Cubic Co2Si3Ge from first principles

This crystal was derived from CoSi2 (Fm-3m) by replacing 25% of the Si by Ge in an ordered pattern.

VASP relaxed the cell in r2SCAN, with PBE PAW potentials (Si, Co, Ge_d), a 500 eV cutoff, Gaussian smearing of 0.1 eV. A copy was also relaxed with PBEsol (VASP), the machine-learned potential PET-OMat-S and SOGGA11 (VASP).

Computing times, on virtual CPUs of a shared Intel Xeon server
Method | k-points | One run
r2SCAN (VASP) | 6×6×6 | 5.4 min on 1 CPU
PBEsol (VASP) | 6×6×6 | 84 s on 1 CPU
SOGGA11 (VASP) | 6×6×6 | 1.7 min on 1 CPU
PET-OMat-S | n/a | under 1 s on 1 CPU
One run is the wall time to compute the 12-atom cell from scratch, at fixed geometry with those k-points, plus any analysis of its bands, orbitals and charges, which differs between methods.

r2SCAN: This metal's shear constants change too much with the k-mesh or smearing to give. The properties listed below are for a state with no moment on Co. SOGGA11 is a GGA of the Minnesota family, which keeps the gradient expansion to second order and was otherwise fitted to molecules. The density of states is a broadened average over interpolated bands, and can be 20% or more from the value at the Fermi level itself.

{"space_group": "Pn-3m (No. 224, origin choice 1)", "abc_angstrom": [5.378, 5.378, 5.378], "angles": [90, 90, 90], "sites": [["Ge", "2a", 0, 0, 0], ["Si", "6d", 0, 0, 0.5], ["Co", "4c", 0.25, 0.25, 0.75]]}

At 0 K, PBEsol finds no imaginary vibration at the zone centre. Its r2SCAN energy of mixing from CoSi2 and CoGe2 in the Fm-3m structure is +34 meV/atom.

Property | Method and value
Formation energy (eV/atom) | r2SCAN gives −0.291, PBEsol gives −0.460, PET-OMat-S gives −0.340, SOGGA11 gives −0.326
Volume per atom (Å³) | r2SCAN gives 12.96, PBEsol gives 12.94, PET-OMat-S gives 13.48, SOGGA11 gives 13.71
Bulk modulus (GPa) | r2SCAN gives 187, PBEsol gives 183, PET-OMat-S gives 156, SOGGA11 gives 134
Density of states within 0.4 eV of E_F (states/eV per atom) | r2SCAN gives 0.32, PBEsol gives 0.35, SOGGA11 gives 0.44

It has no band gap in r2SCAN.